Computed properties of Ti2Al3InN6 (P1)

This crystal was built from GaAl2N3 (Cc) by replacing 25% of the Al by In in an ordered pattern, then replacing Ga by Ti.

We optimised the atoms and lattice with plane-wave PBEsol in VASP. We then ran the hybrid HSE06 (VASP) on the result. For comparison we relaxed it with the machine-learned potential PET-OMAD-S.

Computing times, on virtual CPUs of a shared Intel Xeon server
Method | k-points | One run
PBEsol (VASP) | 6×6×5 | 4.8 min on 2 CPUs
HSE06 (VASP) | 4×4×3 | 26 min on 16 CPUs
PET-OMAD-S | n/a | under 1 s on 1 CPU
One run is the wall time to compute the 12-atom cell from scratch, at fixed geometry with those k-points, plus any analysis of its bands, orbitals and charges, which differs between methods.

Optical values are for the mean permittivity over polarisations, from direct transitions, broadened by 0.1 eV or more, and lack excitons, local fields and phonons. They have a k-mesh of their own (8×8×8), which can leave them a few per cent off. For HSE06 they come from the transitions of PBEsol, all moved by the difference between the direct gaps, which can jump by a few tenths of an eV where that gap changes its k-point or its bands. The onset of absorption is not the band gap. In tests on known crystals, it was typically 23% too low in PBEsol and 8% too low in r2SCAN, but 9% too high with the hybrid HSE06.

Property | PBEsol | HSE06 | PET-OMAD-S
Band gap (eV) | 0.14 | 0.98 | n/a
Formation energy (eV/atom) | −1.114 | n/a | −1.106
Volume per atom (Å³) | 11.73 | n/a | 11.78
Onset of strong absorption (10 per μm), in eV | 0.48 | 1.22 | n/a
Reflectance at 589 nm (%) | 17.3 | 37.1 | n/a

At 0 K, PET-OMAD-S finds no imaginary vibration at the zone centre.

data_Ti2Al3InN6
_symmetry_space_group_name_H-M 'P1'
_symmetry_Int_Tables_number 1
_cell_length_a 5.51
_cell_length_b 5.524
_cell_length_c 5.556
_cell_angle_alpha 72.51
_cell_angle_beta 60.8
_cell_angle_gamma 81.81
loop_
_atom_site_label
_atom_site_fract_x
_atom_site_fract_y
_atom_site_fract_z
N1 0.1847 0.8847 0.7641
N2 0.8754 0.3443 0.9116
N3 0.4981 0.3677 0.6675
N4 0.4772 0.9147 0.1164
N5 0.8255 0.8745 0.4772
N6 0.1478 0.3666 0.301
In1 0.5265 0.5013 0.2464
Al1 0.497 0.0109 0.7491
Al2 0.8378 0.5056 0.5692
Al3 0.1573 0.01 0.4203
Ti1 0.8273 0.9641 0.0949
Ti2 0.1455 0.5066 0.9306